Relaxed structures: MgZnO2

In MgZnO2, every Zn atom was replaced by Cu, Sn or Hg. Each began in the structure of MgZnO2, and the atoms and the lattice relaxed within its symmetry.

MgCuO2 (P3m1), spin-polarized, relaxed in PBE (VASP):
{"group": "P3m1", "cell": {"a": 3.274, "c": 20.625}, "sites": [["Cu", "1b", "1/3", "2/3", 0.628], ["Cu", "1b", "1/3", "2/3", 0.8764], ["Cu", "1c", "2/3", "1/3", 0.0023], ["Cu", "1c", "2/3", "1/3", 0.5027], ["Mg", "1b", "1/3", "2/3", 0.1255], ["Mg", "1b", "1/3", "2/3", 0.377], ["Mg", "1c", "2/3", "1/3", 0.251], ["Mg", "1c", "2/3", "1/3", 0.7514], ["O", "1b", "1/3", "2/3", 0.2228], ["O", "1b", "1/3", "2/3", 0.4751], ["O", "1b", "1/3", "2/3", 0.7259], ["O", "1b", "1/3", "2/3", 0.9734], ["O", "1c", "2/3", "1/3", 0.0999], ["O", "1c", "2/3", "1/3", 0.3482], ["O", "1c", "2/3", "1/3", 0.6002], ["O", "1c", "2/3", "1/3", 0.8496]]}

MgSnO2 (P3m1), unstable to distortion according to a learned potential, relaxed in PBE (VASP):
{"group": "P3m1", "cell": {"a": 3.423, "c": 26.694}, "sites": [["Mg", "1b", "1/3", "2/3", 0.1727], ["Mg", "1b", "1/3", "2/3", 0.3347], ["Mg", "1c", "2/3", "1/3", 0.2533], ["Mg", "1c", "2/3", "1/3", 0.7532], ["O", "1b", "1/3", "2/3", 0.2505], ["O", "1b", "1/3", "2/3", 0.4154], ["O", "1b", "1/3", "2/3", 0.7471], ["O", "1b", "1/3", "2/3", 0.997], ["O", "1c", "2/3", "1/3", 0.1673], ["O", "1c", "2/3", "1/3", 0.3318], ["O", "1c", "2/3", "1/3", 0.579], ["O", "1c", "2/3", "1/3", 0.8329], ["Sn", "1b", "1/3", "2/3", 0.6172], ["Sn", "1b", "1/3", "2/3", 0.8697], ["Sn", "1c", "2/3", "1/3", 0.0353], ["Sn", "1c", "2/3", "1/3", 0.4522]]}

MgHgO2 (P3m1), relaxed in PBE (VASP):
{"group": "P3m1", "cell": {"a": 3.429, "c": 23.594}, "sites": [["Hg", "1b", "1/3", "2/3", 0.6343], ["Hg", "1b", "1/3", "2/3", 0.8844], ["Hg", "1c", "2/3", "1/3", 0.0265], ["Hg", "1c", "2/3", "1/3", 0.4916], ["Mg", "1b", "1/3", "2/3", 0.1448], ["Mg", "1b", "1/3", "2/3", 0.36], ["Mg", "1c", "2/3", "1/3", 0.2523], ["Mg", "1c", "2/3", "1/3", 0.7533], ["O", "1b", "1/3", "2/3", 0.2285], ["O", "1b", "1/3", "2/3", 0.4441], ["O", "1b", "1/3", "2/3", 0.7296], ["O", "1b", "1/3", "2/3", 0.9786], ["O", "1c", "2/3", "1/3", 0.124], ["O", "1c", "2/3", "1/3", 0.3358], ["O", "1c", "2/3", "1/3", 0.5854], ["O", "1c", "2/3", "1/3", 0.836]]}

MgSnO2 (P3m1), held on the lattice of MgZnO2, relaxed in PBE (VASP):
{"group": "P3m1", "cell": {"a": 3.298, "c": 20.871}, "sites": [["Mg", "1b", "1/3", "2/3", 0.1506], ["Mg", "1b", "1/3", "2/3", 0.3425], ["Mg", "1c", "2/3", "1/3", 0.2485], ["Mg", "1c", "2/3", "1/3", 0.7444], ["O", "1b", "1/3", "2/3", 0.2465], ["O", "1b", "1/3", "2/3", 0.4361], ["O", "1b", "1/3", "2/3", 0.7498], ["O", "1b", "1/3", "2/3", 0.9717], ["O", "1c", "2/3", "1/3", 0.1519], ["O", "1c", "2/3", "1/3", 0.3445], ["O", "1c", "2/3", "1/3", 0.5694], ["O", "1c", "2/3", "1/3", 0.8384], ["Sn", "1b", "1/3", "2/3", 0.6323], ["Sn", "1b", "1/3", "2/3", 0.8751], ["Sn", "1c", "2/3", "1/3", 0.0348], ["Sn", "1c", "2/3", "1/3", 0.4727]]}
